Computed properties of SrMgZnF6 (P312)

SrMgZnF6 was built from SrZn2F6 (P-31m) by replacing 50% of the Zn by Mg in an ordered pattern.

Method
Structure relaxed by PBEsol in the program VASP. Also run on that structure: the hybrid HSE06 (Quantum ESPRESSO). Relaxed separately: LDA+U (Quantum ESPRESSO; U = 6 eV on Zn 3d with ortho-atomic projectors).

Computing times, on virtual CPUs of a shared Intel Xeon server
Method | k-points | One run
PBEsol (VASP) | 5×5×5 | not given
LDA+U (Quantum ESPRESSO) | 5×5×5 | 1.7 min on 2 CPUs
r2SCAN (Quantum ESPRESSO) | 5×5×5 | 4.5 min on 4 CPUs
HSE06 (Quantum ESPRESSO) | 3×3×3 | 8.1 min on 16 CPUs
CAM-B3LYP (VASP) | 3×3×3 | not given
HSE06+BSE (VASP) | 5×5×4 | not given
One run is the wall time to compute the 9-atom cell from scratch, at fixed geometry with those k-points, plus any analysis of its bands, orbitals and charges, which differs between methods. Semilocal runs correct the energies, forces and stresses of CAM-B3LYP (VASP) for a coarse k-mesh, and a single run's time leaves them out. The time of a method with +BSE in its name includes its semilocal bands and screening, but not the run whose gap it borrows.

Structure
The crystal is trigonal (P312). Its primitive cell in fractional coordinates:
a, b, c = 5.278, 5.278, 5.18 Å; α, β, γ = 90°, 90°, 120°
F 0.3616 0.993 0.2866
F 0.6314 0.993 0.7134
F 0.007 0.3686 0.2866
F 0.007 0.6384 0.7134
F 0.6314 0.6384 0.2866
F 0.3616 0.3686 0.7134
Mg 0.3333 0.6667 0.5
Zn 0.6667 0.3333 0.5
Sr 0 0 0

Sr has 6 F at 2.43 Å; Mg has 6 F at 1.99 Å; Zn has 6 F at 2.04 Å.

Properties
Band gap (eV): PBEsol gives 5.27, HSE06 gives 7.76, LDA+U gives 5.96
Formation energy (eV/atom): PBEsol gives −3.268
Volume per atom (Å³): PBEsol gives 13.89, LDA+U gives 13.18
Mean static permittivity: PBEsol gives 6.9
Bulk modulus (GPa): PBEsol gives 73
Harmonic-mean electron mass (m_e): PBEsol gives 0.542

In PBEsol the gap is indirect; the valence edge is mainly F p and Zn d; the conduction edge is mainly Zn s and F s. CAM-B3LYP typically makes a semiconductor's gap 2.5 eV too wide. The hybrid CAM-B3LYP in the program VASP disagrees on the band gap, giving 10.93 eV. Excitons were added by the Bethe-Salpeter equation (HSE06+BSE, in VASP), on PBEsol bands moved rigidly to the gap of HSE06. In tests, such excitons' binding energies lay up to 35% above those of published calculations. The ions are held still. In a polar crystal their screening weakens the real binding, at times severalfold if it is well under 1 eV. The equation's k-mesh and limited bands can put its refractive index 5% off, or 10% near the absorption edge. HSE06's gap is often 1 to 3 eV too narrow in a wide-gap crystal, and about 1 eV in a thin film, which puts the excitons too low by as much, and an index up to 15% too high. In HSE06+BSE, the lowest direct exciton's binding energy is 2.12 eV, the lowest bright exciton's energy is 6.60 eV and the mean refractive index at 589 nm is 1.49. The binding energy counts from the smallest direct gap, and that exciton is dark or weak.

Stability
At 0 K, PBEsol finds no imaginary vibration at the zone centre.